Relaxed structures from a DFT study of interstitial Li in Sc2O3 (Ia-3)

They can include metastable forms and reference structures, such as a clean host or a free molecule. Learned potentials proposed many of the starting structures, and made any amorphous part.

A periodic cell (LiO48Sc32, charge +1), relaxed in r2SCAN:
81
Lattice="0 0 -9.8336 0 9.8336 0 9.8336 0 0" pbc="T T T"
O 3.516 1.287 -8.909
O 6.299 3.614 -8.908
O 1.375 6.197 -8.909
O 8.421 8.519 -8.897
O 0.909 3.526 -8.551
O 5.831 6.298 -8.552
O 3.979 8.438 -8.554
O 6.184 0.951 -8.461
O 8.966 1.288 -8.504
O 3.606 3.974 -8.451
O 8.516 5.818 -8.461
O 1.277 8.891 -8.442
Sc 9.799 7.274 -7.758
Sc 4.894 2.474 -7.74
Sc 2.1 4.912 -7.385
Sc 6.985 4.911 -7.385
Li 0.196 9.825 -7.386
Sc 2.871 9.826 -7.385
Sc 7.598 9.831 -7.374
Sc 9.797 2.546 -7.013
Sc 4.894 7.348 -7.027
O 1.271 0.926 -6.326
O 8.517 4.002 -6.308
O 3.605 5.85 -6.314
O 8.963 8.527 -6.263
O 6.183 8.87 -6.305
O 3.977 1.381 -6.215
O 5.83 3.524 -6.215
O 0.909 6.294 -6.215
O 8.411 1.296 -5.874
O 1.376 3.624 -5.861
O 6.298 6.208 -5.859
O 3.515 8.534 -5.857
Sc 2.457 2.106 -4.931
Sc 7.346 2.808 -4.922
Sc 4.897 4.917 -4.917
Sc 9.818 4.915 -4.906
Sc 2.435 7.024 -4.924
Sc 7.367 7.725 -4.925
Sc 4.895 9.82 -4.903
Sc 9.786 0.037 -4.812
O 6.291 1.28 -3.985
O 3.507 3.621 -3.991
O 8.424 6.206 -3.993
O 1.368 8.553 -3.982
O 0.94 1.412 -3.627
O 8.877 3.515 -3.632
O 3.956 6.308 -3.636
O 5.852 8.421 -3.639
O 3.616 0.932 -3.531
O 6.185 3.974 -3.531
O 1.273 5.849 -3.529
O 8.521 8.886 -3.52
Sc 4.901 2.461 -2.817
Sc 9.823 7.349 -2.82
Sc 2.798 4.91 -2.466
Sc 7.705 4.907 -2.466
Sc 2.113 9.827 -2.465
Sc 6.986 9.827 -2.466
Sc 9.823 2.468 -2.111
Sc 4.902 7.358 -2.116
O 8.52 0.933 -1.412
O 1.274 3.968 -1.404
O 6.185 5.842 -1.406
O 3.619 8.89 -1.401
O 5.852 1.399 -1.293
O 3.956 3.511 -1.297
O 8.875 6.301 -1.301
O 0.94 8.408 -1.307
O 1.371 1.268 -0.951
O 8.425 3.611 -0.94
O 3.507 6.199 -0.944
O 6.292 8.54 -0.946
Sc 9.785 9.78 -0.121
Sc 4.894 0 -0.029
Sc 7.368 2.093 -0.004
Sc 2.436 2.797 -0.007
Sc 4.898 4.904 -0.016
Sc 9.818 4.903 -0.029
Sc 7.345 7.009 -0.014
Sc 2.458 7.715 -0.006

A periodic cell (LiO48Sc32, charge -1), relaxed in r2SCAN:
81
Lattice="0 0 -9.8336 0 9.8336 0 9.8336 0 0" pbc="T T T"
Sc 4.881 0.02 -9.82
Sc 7.384 2.111 -9.832
Sc 0.019 4.881 -9.819
Sc 2.462 7.738 -9.822
O 6.322 3.635 -8.894
O 1.419 6.192 -8.871
O 3.428 1.298 -8.845
O 8.375 8.506 -8.798
Li 1.096 1.092 -8.747
O 8.946 1.354 -8.572
O 0.994 3.427 -8.543
O 3.648 3.998 -8.467
O 8.572 5.845 -8.458
O 5.854 6.316 -8.547
O 3.97 8.445 -8.511
O 1.269 8.947 -8.484
O 6.191 0.967 -8.42
Sc 4.914 2.473 -7.715
Sc 0.007 7.383 -7.728
Sc 7.739 0.017 -7.378
Sc 2.123 4.913 -7.367
Sc 7.027 4.956 -7.405
Sc 2.863 9.765 -7.299
Sc 9.766 2.539 -6.978
Sc 4.942 7.359 -7.027
O 1.298 0.994 -6.411
O 8.526 4.03 -6.287
O 3.627 5.847 -6.303
O 6.213 8.905 -6.306
O 3.999 1.373 -6.19
O 5.849 3.537 -6.212
O 0.945 6.322 -6.203
O 8.927 8.457 -6.227
O 8.447 1.328 -5.871
O 6.313 6.214 -5.861
O 1.374 3.648 -5.842
O 3.554 8.525 -5.809
Sc 0.022 0.019 -4.957
Sc 4.962 0.002 -4.872
Sc 2.473 2.124 -4.926
Sc 7.361 2.811 -4.898
Sc 4.928 4.927 -4.914
Sc 0.003 4.967 -4.879
Sc 2.435 7.027 -4.883
Sc 7.386 7.752 -4.939
O 6.317 1.292 -3.985
O 3.539 3.628 -3.992
O 8.413 6.231 -3.973
O 1.383 8.571 -3.993
O 8.529 8.998 -3.687
O 0.969 1.419 -3.648
O 8.907 3.534 -3.627
O 3.979 6.31 -3.625
O 5.867 8.414 -3.608
O 3.637 0.945 -3.517
O 6.215 3.978 -3.528
O 1.294 5.854 -3.524
Sc 4.958 2.433 -2.812
Sc 9.679 7.486 -2.755
Sc 2.111 0.008 -2.456
Sc 2.811 4.94 -2.481
Sc 7.754 4.9 -2.453
Sc 7.085 9.679 -2.353
Sc 0.017 2.462 -2.102
Sc 4.901 7.385 -2.087
O 8.507 1.04 -1.465
O 1.328 3.969 -1.394
O 6.231 5.867 -1.426
O 3.612 8.926 -1.384
O 5.846 1.38 -1.266
O 4.029 3.553 -1.314
O 8.998 6.153 -1.311
O 1.041 8.374 -1.334
O 1.354 1.266 -0.893
O 8.456 3.612 -0.913
O 3.533 6.212 -0.934
O 6.153 8.528 -0.841
Sc 9.54 9.539 -0.298
Sc 7.487 7.084 -0.159
Sc 2.537 2.862 -0.074
Sc 4.968 4.96 -0.003

A periodic cell (LiO48Sc32, charge -3), relaxed in r2SCAN:
81
Lattice="0 0 -9.8336 0 9.8336 0 9.8336 0 0" pbc="T T T"
Sc 4.856 0.025 -9.788
Sc 7.381 2.115 -9.832
Sc 0.008 4.905 -9.796
Sc 4.966 4.971 -9.831
Sc 2.463 7.751 -9.832
O 3.42 1.319 -8.879
O 6.306 3.628 -8.895
O 1.432 6.212 -8.874
O 8.409 8.52 -8.793
Li 1.206 1.113 -8.741
O 8.945 1.371 -8.587
O 0.992 3.438 -8.551
O 1.267 9.044 -8.639
O 3.643 4.005 -8.474
O 8.556 5.815 -8.472
O 5.847 6.316 -8.54
O 3.951 8.435 -8.479
O 6.184 0.97 -8.414
Sc 4.869 2.444 -7.709
Sc 0.182 7.518 -7.634
Sc 7.732 0.009 -7.378
Sc 2.095 4.899 -7.368
Sc 7.035 4.957 -7.412
Sc 2.739 9.582 -7.172
Sc 9.751 2.529 -6.986
Sc 4.947 7.361 -7.004
O 1.293 1.073 -6.449
O 8.499 4.006 -6.277
O 3.6 5.845 -6.322
O 6.222 8.92 -6.306
O 3.982 1.343 -6.18
O 5.826 3.522 -6.212
O 0.827 6.152 -6.232
O 8.831 8.425 -6.231
O 8.446 1.31 -5.892
O 6.306 6.206 -5.857
O 1.371 3.629 -5.827
O 3.716 8.492 -5.692
Sc 2.307 7.123 -5.06
Sc 0.141 9.73 -5.079
Sc 4.988 0.021 -4.869
Sc 2.47 2.125 -4.933
Sc 7.357 2.792 -4.909
Sc 4.9 4.945 -4.912
Sc 9.826 4.93 -4.859
Sc 7.384 7.752 -4.928
O 6.342 1.301 -3.953
O 3.531 3.631 -3.993
O 8.395 6.216 -3.956
O 1.4 8.572 -3.898
O 0.988 1.414 -3.663
O 8.553 8.988 -3.705
O 8.877 3.503 -3.615
O 1.283 5.864 -3.553
O 4.004 6.308 -3.625
O 5.891 8.426 -3.582
O 3.654 0.961 -3.499
O 6.206 3.984 -3.532
Sc 4.965 2.439 -2.805
Sc 9.671 7.499 -2.746
Sc 2.115 0.018 -2.453
Sc 2.801 4.982 -2.518
Sc 7.745 4.896 -2.449
Sc 7.119 9.659 -2.343
Sc 0.027 2.457 -2.117
Sc 4.899 7.384 -2.097
O 8.51 1.052 -1.464
O 1.325 3.983 -1.412
O 6.24 5.872 -1.412
O 3.619 8.933 -1.375
O 5.841 1.382 -1.252
O 4.036 3.576 -1.326
O 9.001 6.147 -1.313
O 1.041 8.373 -1.335
O 1.354 1.292 -0.912
O 8.455 3.613 -0.911
O 3.535 6.221 -0.937
O 6.149 8.531 -0.817
Sc 9.562 9.561 -0.288
Sc 2.546 2.883 -0.09
Sc 7.517 7.098 -0.136

A periodic cell (LiO48Sc32, charge -2, atomic moments summing to 0.6 μB), relaxed in r2SCAN:
81
Lattice="0 0 -9.8336 0 9.8336 0 9.8336 0 0" pbc="T T T"
Sc 4.86 0.021 -9.798
Sc 7.378 2.115 -9.83
Sc 0.014 4.896 -9.807
O 6.312 3.632 -8.892
O 1.433 6.202 -8.87
O 3.402 1.296 -8.846
O 8.391 8.515 -8.794
Li 1.185 1.093 -8.741
O 8.942 1.364 -8.581
O 1.254 9 -8.59
O 0.995 3.435 -8.549
O 3.646 3.997 -8.472
O 8.578 5.845 -8.456
O 5.857 6.317 -8.545
O 3.952 8.43 -8.491
O 6.181 0.968 -8.416
Sc 4.884 2.453 -7.709
Sc 0.096 7.452 -7.689
Sc 7.734 0.016 -7.378
Sc 2.109 4.9 -7.367
Sc 7.036 4.957 -7.411
Sc 2.794 9.651 -7.218
Sc 9.756 2.532 -6.989
Sc 4.954 7.361 -7.014
O 1.29 1.044 -6.435
O 8.512 4.017 -6.282
O 3.614 5.85 -6.32
O 6.226 8.914 -6.304
O 3.987 1.35 -6.183
O 5.835 3.529 -6.213
O 0.88 6.22 -6.214
O 8.881 8.441 -6.229
O 8.447 1.318 -5.881
O 6.312 6.208 -5.859
O 1.372 3.635 -5.834
O 3.669 8.506 -5.731
Sc 2.372 7.071 -4.975
Sc 0.084 9.794 -5.022
Sc 4.982 0.015 -4.865
Sc 2.473 2.125 -4.93
Sc 7.359 2.801 -4.904
Sc 4.913 4.937 -4.915
Sc 9.83 4.944 -4.87
Sc 7.388 7.752 -4.933
O 6.336 1.3 -3.961
O 3.535 3.631 -3.993
O 8.404 6.223 -3.964
O 1.392 8.574 -3.947
O 0.975 1.416 -3.66
O 8.544 8.999 -3.7
O 8.888 3.518 -3.62
O 3.979 6.316 -3.636
O 5.885 8.419 -3.593
O 3.647 0.957 -3.506
O 6.208 3.985 -3.532
O 1.288 5.862 -3.539
Sc 4.963 2.437 -2.806
Sc 9.675 7.493 -2.752
Sc 2.113 0.015 -2.458
Sc 7.748 4.9 -2.45
Sc 2.804 4.962 -2.501
Sc 7.102 9.668 -2.343
Sc 0.021 2.461 -2.111
Sc 4.899 7.386 -2.096
O 8.506 1.051 -1.463
O 1.326 3.977 -1.402
O 6.233 5.871 -1.42
O 3.614 8.93 -1.38
O 5.838 1.38 -1.254
O 4.033 3.566 -1.32
O 9 6.15 -1.311
O 1.04 8.377 -1.342
O 1.353 1.281 -0.907
O 8.455 3.615 -0.909
O 3.535 6.215 -0.94
O 6.144 8.53 -0.824
Sc 9.552 9.555 -0.293
Sc 2.541 2.869 -0.084
Sc 7.503 7.094 -0.148
Sc 4.967 4.965 0.001
Sc 2.46 7.744 -0.001

A periodic cell (LiO48Sc32, atomic moments summing to 0.7 μB), relaxed in r2SCAN:
81
Lattice="0 0 -9.8336 0 9.8336 0 9.8336 0 0" pbc="T T T"
Sc 4.897 0.014 -9.822
Sc 7.385 2.116 -9.83
Sc 0.017 4.897 -9.824
Sc 2.467 7.737 -9.824
O 3.434 1.292 -8.856
O 6.318 3.632 -8.894
O 1.411 6.199 -8.876
O 8.377 8.501 -8.818
Li 1.129 1.126 -8.713
O 8.958 1.346 -8.573
O 5.87 6.318 -8.553
O 0.983 3.433 -8.548
O 3.643 3.994 -8.47
O 3.982 8.439 -8.519
O 1.268 8.956 -8.493
O 6.199 0.962 -8.43
O 8.567 5.84 -8.445
Sc 4.91 2.468 -7.719
Sc 0.009 7.383 -7.723
Sc 7.738 0.015 -7.374
Sc 2.119 4.909 -7.372
Sc 7.024 4.936 -7.389
Sc 2.866 9.764 -7.307
Sc 9.764 2.532 -6.975
Sc 4.945 7.359 -7.022
O 1.292 0.983 -6.406
O 8.523 4.02 -6.282
O 3.63 5.846 -6.312
O 6.216 8.902 -6.307
O 3.995 1.37 -6.196
O 5.847 3.527 -6.209
O 0.945 6.318 -6.206
O 8.92 8.458 -6.214
O 8.441 1.319 -5.859
O 6.315 6.209 -5.86
O 1.37 3.643 -5.845
O 3.558 8.523 -5.82
Sc 0.016 0.017 -4.941
Sc 4.949 0 -4.89
Sc 2.468 2.119 -4.93
Sc 7.361 2.815 -4.895
Sc 0 4.949 -4.892
Sc 4.924 4.923 -4.917
Sc 2.451 7.023 -4.903
Sc 7.386 7.74 -4.932
O 6.319 1.285 -3.969
O 3.529 3.63 -3.994
O 8.426 6.221 -3.972
O 1.396 8.566 -3.998
O 0.964 1.411 -3.641
O 8.903 3.532 -3.624
O 3.981 6.313 -3.63
O 5.869 8.426 -3.618
O 8.546 8.95 -3.612
O 3.634 0.946 -3.522
O 6.21 3.979 -3.525
O 1.287 5.87 -3.523
Sc 4.939 2.45 -2.816
Sc 9.77 7.423 -2.802
Sc 2.116 0.011 -2.457
Sc 2.815 4.943 -2.48
Sc 7.742 4.908 -2.454
Sc 7.039 9.77 -2.415
Sc 0.015 2.466 -2.102
Sc 4.908 7.385 -2.099
O 8.502 1.021 -1.463
O 1.319 3.981 -1.399
O 6.221 5.868 -1.414
O 3.624 8.92 -1.383
O 5.841 1.393 -1.272
O 4.019 3.557 -1.317
O 8.95 6.228 -1.294
O 1.022 8.377 -1.339
O 1.346 1.265 -0.882
O 8.458 3.624 -0.92
O 3.533 6.215 -0.938
O 6.227 8.544 -0.889
Sc 9.58 9.579 -0.26
Sc 2.531 2.865 -0.076
Sc 7.424 7.037 -0.069
Sc 4.951 4.947 -0.006

A periodic cell (LiO48Sc32, charge +1), relaxed in r2SCAN:
81
Lattice="0 0 -9.8336 0 9.8336 0 9.8336 0 0" pbc="T T T"
Sc 0.004 4.912 -9.812
O 3.521 1.293 -8.903
O 6.295 3.629 -8.914
O 1.411 6.204 -8.89
O 8.38 8.537 -8.83
O 3.96 8.436 -8.551
O 8.892 1.41 -8.544
O 0.94 3.525 -8.534
O 5.92 6.368 -8.534
O 1.287 8.913 -8.456
O 6.2 0.955 -8.437
O 3.63 3.995 -8.443
O 8.534 5.926 -8.38
Sc 4.895 2.458 -7.736
Sc 0.101 7.388 -7.722
Sc 2.807 0.013 -7.384
Sc 7.722 0.098 -7.362
Sc 7.025 4.817 -7.388
Sc 2.11 4.9 -7.364
Li 7.375 7.373 -7.379
Sc 0.021 2.455 -7.013
Sc 4.816 7.362 -7.028
O 6.215 8.824 -6.371
O 1.286 0.919 -6.305
O 8.55 3.961 -6.312
O 3.629 5.836 -6.292
O 3.975 1.389 -6.215
O 5.858 3.505 -6.206
O 0.956 6.312 -6.199
O 8.83 8.38 -6.212
O 6.367 6.21 -5.915
O 3.504 8.543 -5.858
O 8.454 1.286 -5.835
O 1.394 3.621 -5.846
Sc 4.912 0.002 -4.936
Sc 2.458 2.098 -4.911
Sc 7.383 2.806 -4.902
Sc 0 4.915 -4.915
Sc 4.938 4.914 -4.913
Sc 2.46 7.013 -4.893
Sc 0.001 9.811 -4.915
Sc 7.36 7.722 -4.817
O 6.305 1.285 -3.994
O 3.534 3.626 -3.988
O 8.439 6.199 -3.959
O 1.39 8.535 -3.974
O 0.928 1.38 -3.628
O 8.904 3.521 -3.622
O 3.995 6.303 -3.629
O 5.835 8.455 -3.629
O 3.628 0.926 -3.536
O 6.215 3.972 -3.525
O 1.293 5.844 -3.521
O 8.544 8.891 -3.504
Sc 4.91 2.457 -2.818
Sc 0.016 7.366 -2.805
Sc 2.099 0.006 -2.457
Sc 7.014 0.02 -2.459
Sc 2.818 4.908 -2.458
Sc 7.735 4.893 -2.456
Sc 0.006 2.457 -2.099
Sc 4.901 7.383 -2.109
O 8.535 0.942 -1.391
O 1.288 3.987 -1.38
O 6.206 5.856 -1.41
O 3.623 8.904 -1.393
O 5.846 1.394 -1.294
O 3.989 3.534 -1.287
O 8.915 6.292 -1.286
O 0.921 8.445 -1.286
O 6.311 8.55 -0.957
O 1.381 1.289 -0.927
O 8.445 3.629 -0.921
O 3.525 6.214 -0.941
Sc 7.389 7.026 -0.099
Sc 4.916 0 0
Sc 9.813 0.003 -0.003
Sc 7.366 2.109 -0.014
Sc 2.459 2.818 -0.004
Sc 4.912 4.936 -0.003
Sc 2.457 7.735 -0.021

A periodic cell (LiO48Sc32, atomic moments summing to 0.7 μB), relaxed in r2SCAN:
81
Lattice="0 0 -9.8336 0 9.8336 0 9.8336 0 0" pbc="T T T"
Sc 7.368 2.084 -9.815
Sc 2.453 7.711 -9.817
Sc 4.909 9.821 -9.819
Sc 2.418 2.782 -9.746
O 3.508 1.274 -8.871
O 6.287 3.602 -8.902
O 1.365 6.186 -8.916
O 8.437 8.525 -8.925
O 8.902 1.364 -8.563
O 0.898 3.531 -8.554
O 5.827 6.277 -8.558
O 8.525 5.829 -8.467
O 3.975 8.423 -8.54
O 1.276 8.873 -8.458
O 6.198 0.928 -8.432
O 3.608 3.957 -8.428
Sc 4.908 2.427 -7.715
Sc 9.811 7.355 -7.732
Sc 2.083 4.938 -7.373
Sc 7.005 4.9 -7.386
Sc 2.794 9.801 -7.381
Sc 7.701 9.799 -7.387
Sc 9.794 2.452 -7.045
Sc 4.903 7.356 -7.028
O 1.258 0.938 -6.344
O 8.525 3.97 -6.315
O 3.607 5.839 -6.305
O 6.178 8.867 -6.303
O 3.964 1.354 -6.194
O 5.836 3.493 -6.215
O 0.914 6.298 -6.21
O 8.875 8.441 -6.224
O 8.407 1.282 -5.888
O 1.377 3.621 -5.885
O 6.287 6.171 -5.865
O 3.493 8.523 -5.908
Sc 2.451 2.101 -5.02
Sc 9.794 0.011 -4.934
Sc 7.354 2.783 -4.941
Sc 4.882 4.88 -4.937
Sc 9.826 4.912 -4.927
Sc 2.495 7.049 -4.862
Sc 7.355 7.709 -4.941
Sc 4.822 9.743 -4.824
O 1.261 8.514 -4.071
O 6.304 1.261 -3.965
O 8.42 6.185 -3.999
O 3.445 3.595 -3.926
O 0.989 1.419 -3.636
O 8.866 3.496 -3.643
O 6.196 3.969 -3.553
O 4.012 6.213 -3.628
O 5.896 8.401 -3.622
O 1.275 5.856 -3.515
O 8.519 8.901 -3.541
O 3.602 1.042 -3.442
Sc 5.008 2.454 -2.807
Sc 9.783 7.36 -2.839
Sc 2.151 9.63 -2.567
Li 2.463 2.385 -2.452
Sc 7.696 4.918 -2.475
Sc 2.794 4.974 -2.453
Sc 7.014 9.799 -2.457
Sc 9.737 2.412 -2.122
Sc 4.84 7.417 -2.144
O 1.278 3.888 -1.457
O 8.534 0.902 -1.388
O 6.173 5.819 -1.403
O 5.867 1.388 -1.275
O 3.894 3.442 -1.3
O 8.865 6.288 -1.307
O 0.935 8.389 -1.318
O 3.613 8.908 -1.303
O 1.445 1.27 -1.013
O 8.41 3.607 -0.956
O 3.506 6.191 -0.931
O 6.282 8.527 -0.939
Sc 4.901 4.888 -0.014
Sc 9.811 4.904 -0.032
Sc 7.34 7.002 -0.018
Sc 0.022 9.815 -0.029

A periodic cell (LiO48Sc32, charge -1), relaxed in r2SCAN:
81
Lattice="0 0 -9.8336 0 9.8336 0 9.8336 0 0" pbc="T T T"
Sc 0.064 0.011 -9.822
Sc 7.401 7.077 -9.83
Sc 7.452 2.096 -9.701
O 3.561 1.327 -8.918
O 6.35 3.647 -8.867
O 1.415 6.213 -8.932
O 8.492 8.552 -8.886
O 0.957 3.549 -8.566
O 5.888 6.317 -8.552
O 4.041 8.48 -8.57
O 8.975 1.394 -8.513
O 3.663 4.009 -8.469
O 6.235 0.958 -8.431
O 8.57 5.867 -8.45
O 1.347 8.88 -8.427
Sc 4.943 2.497 -7.707
Sc 0.035 7.395 -7.724
Sc 2.837 0.029 -7.39
Sc 2.152 4.949 -7.4
Sc 7.769 9.821 -7.374
Sc 7.065 4.922 -7.349
Sc 0.048 2.484 -7.031
Sc 4.947 7.384 -7.041
O 1.317 0.979 -6.321
O 8.597 3.995 -6.315
O 3.682 5.854 -6.304
O 6.228 8.892 -6.34
O 3.999 1.404 -6.232
O 5.881 3.55 -6.182
O 1.016 6.359 -6.234
O 8.919 8.466 -6.205
O 8.456 1.304 -5.944
O 1.452 3.668 -5.894
O 3.543 8.551 -5.903
O 6.348 6.219 -5.847
Sc 2.482 2.125 -4.963
Sc 4.937 0.003 -4.937
Sc 4.979 4.919 -4.906
Sc 0.052 4.963 -4.947
Sc 2.504 7.061 -4.923
Sc 7.415 7.753 -4.939
Sc 9.768 0.132 -4.817
Sc 7.523 2.743 -4.84
O 6.171 1.339 -4.06
O 3.543 3.66 -3.995
O 8.502 6.27 -4.029
O 1.432 8.577 -3.974
O 5.903 8.467 -3.652
O 3.624 0.921 -3.556
O 1.054 1.444 -3.644
O 9.005 3.725 -3.619
O 4.03 6.333 -3.625
O 1.346 5.898 -3.546
O 8.588 8.84 -3.51
O 6.278 3.927 -3.416
Sc 4.811 2.445 -2.854
Sc 0.075 7.412 -2.826
Sc 7.151 0.112 -2.575
Sc 2.139 0.014 -2.469
Sc 2.819 4.952 -2.454
Sc 7.798 5.08 -2.504
Li 7.246 2.631 -2.321
Sc 9.777 2.374 -2.206
Sc 4.973 7.436 -2.118
O 1.291 4.018 -1.402
O 6.25 5.919 -1.405
O 3.675 8.94 -1.402
O 5.967 1.535 -1.332
O 3.979 3.546 -1.304
O 8.937 6.353 -1.293
O 1.004 8.444 -1.283
O 8.56 0.881 -1.222
O 1.428 1.299 -0.957
O 8.361 3.611 -1.024
O 3.578 6.233 -0.942
O 6.347 8.602 -0.934
Sc 4.977 0.047 -0.033
Sc 2.458 2.835 -0.031
Sc 0.017 4.92 -0.03
Sc 4.971 4.926 -0.025
Sc 2.512 7.742 -0.003

A periodic cell (LiO48Sc32, charge -2, atomic moments summing to 0.6 μB), relaxed in r2SCAN:
81
Lattice="0 0 -9.8336 0 9.8336 0 9.8336 0 0" pbc="T T T"
Sc 7.368 2.125 -9.821
Sc 0.034 4.951 -9.821
O 1.424 6.245 -8.952
O 3.536 1.344 -8.936
O 6.28 3.631 -8.906
O 8.502 8.546 -8.934
O 8.919 1.401 -8.574
O 3.59 4.136 -8.64
O 5.879 6.323 -8.589
O 1.316 8.949 -8.586
O 6.262 0.86 -8.506
O 0.941 3.521 -8.547
O 8.566 5.868 -8.455
O 4.076 8.545 -8.502
Sc 0.136 7.402 -7.717
Sc 4.68 2.662 -7.648
Li 5.158 0.025 -7.419
Sc 7.053 4.913 -7.412
Sc 7.818 9.825 -7.416
Sc 2.178 4.737 -7.266
Sc 2.678 9.682 -7.274
Sc 9.824 2.481 -7.022
Sc 4.938 7.298 -7.025
O 1.316 1.015 -6.351
O 3.613 5.921 -6.367
O 4.148 1.17 -6.286
O 8.528 3.984 -6.329
O 6.24 8.902 -6.35
O 5.935 3.508 -6.233
O 0.895 6.192 -6.228
O 8.887 8.423 -6.234
O 8.466 1.279 -5.884
O 6.319 6.192 -5.899
O 3.644 8.507 -5.791
O 1.242 3.6 -5.747
Sc 2.622 2.222 -5.134
Sc 4.809 4.818 -5.037
Sc 2.391 7.061 -5.023
Sc 7.399 7.708 -4.957
Sc 0.093 9.81 -4.977
Sc 7.379 2.794 -4.94
Sc 9.793 4.919 -4.918
Sc 4.926 9.792 -4.818
O 6.346 1.274 -3.974
O 8.412 6.215 -3.967
O 1.422 8.55 -3.956
O 3.506 3.638 -3.921
O 3.962 6.316 -3.677
O 3.651 0.973 -3.557
O 0.921 1.386 -3.649
O 8.855 3.523 -3.628
O 6.198 3.972 -3.555
O 5.922 8.412 -3.64
O 8.576 8.895 -3.558
O 1.268 5.878 -3.542
Sc 4.932 2.492 -2.831
Sc 0.007 7.382 -2.821
Sc 2.101 0.055 -2.523
Sc 7.717 4.911 -2.472
Sc 2.807 4.955 -2.494
Sc 7.08 9.832 -2.479
Sc 0.017 2.475 -2.156
Sc 4.924 7.364 -2.169
O 8.552 0.966 -1.42
O 1.289 4.006 -1.418
O 6.229 5.896 -1.44
O 3.641 8.921 -1.445
O 5.885 1.431 -1.325
O 3.999 3.541 -1.334
O 8.906 6.322 -1.301
O 0.962 8.454 -1.328
O 1.398 1.313 -0.98
O 3.555 6.247 -0.987
O 6.32 8.569 -0.974
O 8.443 3.643 -0.935
Sc 0.013 0.019 -0.065
Sc 4.89 0.086 -0.115
Sc 4.948 4.929 -0.07
Sc 2.462 2.835 -0.038
Sc 7.406 7.054 -0.014
Sc 2.488 7.748 -0.036

A periodic cell (LiO48Sc32, charge -3), relaxed in r2SCAN:
81
Lattice="0 0 -9.8336 0 9.8336 0 9.8336 0 0" pbc="T T T"
Sc 4.952 0.008 -9.803
Sc 2.454 2.783 -9.809
Sc 0.015 4.921 -9.811
Sc 2.519 7.767 -9.658
O 3.55 1.298 -8.857
O 6.314 3.621 -8.932
O 8.454 8.515 -8.91
O 1.403 6.218 -8.831
O 8.934 1.351 -8.568
O 5.838 6.287 -8.558
O 0.929 3.523 -8.528
O 4.038 8.471 -8.472
O 6.243 0.959 -8.421
O 3.635 3.977 -8.447
O 8.543 5.853 -8.423
O 1.293 8.898 -8.397
Sc 4.922 2.446 -7.694
Sc 0.014 7.332 -7.665
Sc 7.059 4.87 -7.391
Sc 7.717 9.796 -7.393
Sc 2.826 0.056 -7.306
Sc 2.123 4.926 -7.331
Sc 0.004 2.449 -7.036
Sc 4.939 7.349 -7.013
O 1.267 0.943 -6.292
O 8.576 3.94 -6.296
O 3.673 5.851 -6.302
O 6.2 8.858 -6.304
O 4.002 1.365 -6.186
O 5.921 3.491 -6.235
O 8.851 8.399 -6.227
O 0.959 6.268 -6.145
O 8.402 1.26 -5.909
O 1.427 3.595 -5.939
O 6.365 6.171 -5.902
O 3.51 8.528 -5.908
Sc 7.393 2.771 -4.925
Sc 4.977 4.885 -4.931
Sc 7.368 7.684 -4.936
Sc 9.796 9.804 -4.944
Sc 0.166 4.785 -4.766
Sc 2.581 7.091 -4.782
Sc 4.812 9.739 -4.817
Sc 2.333 2.162 -4.745
O 3.737 3.508 -4.137
O 1.199 8.468 -4.102
O 6.322 1.241 -3.964
O 8.433 6.155 -3.961
O 0.858 1.185 -3.606
O 8.833 3.461 -3.612
O 4.042 6.065 -3.591
O 5.914 8.383 -3.633
O 8.486 8.883 -3.551
O 3.625 0.972 -3.464
O 6.252 3.943 -3.525
O 1.322 5.954 -3.365
Sc 4.978 2.415 -2.831
Sc 9.697 7.377 -2.849
Sc 2.732 4.564 -2.656
Sc 2.198 9.639 -2.583
Sc 7.715 4.878 -2.437
Sc 7.04 9.819 -2.444
Sc 0.203 2.521 -2.196
Li 2.283 7.025 -2.167
Sc 4.794 7.448 -2.193
O 8.563 0.872 -1.389
O 6.183 5.823 -1.395
O 5.902 1.389 -1.269
O 3.978 3.467 -1.32
O 8.857 6.306 -1.272
O 1.031 8.281 -1.319
O 1.326 4.031 -1.239
O 3.616 8.976 -1.187
O 1.419 1.258 -0.911
O 8.492 3.614 -0.929
O 3.443 6.252 -0.936
O 6.303 8.535 -0.937
Sc 4.873 4.929 -0.063
Sc 7.435 2.101 -0.017
Sc 7.344 7.008 -0.01
Sc 0.036 9.818 -0.049
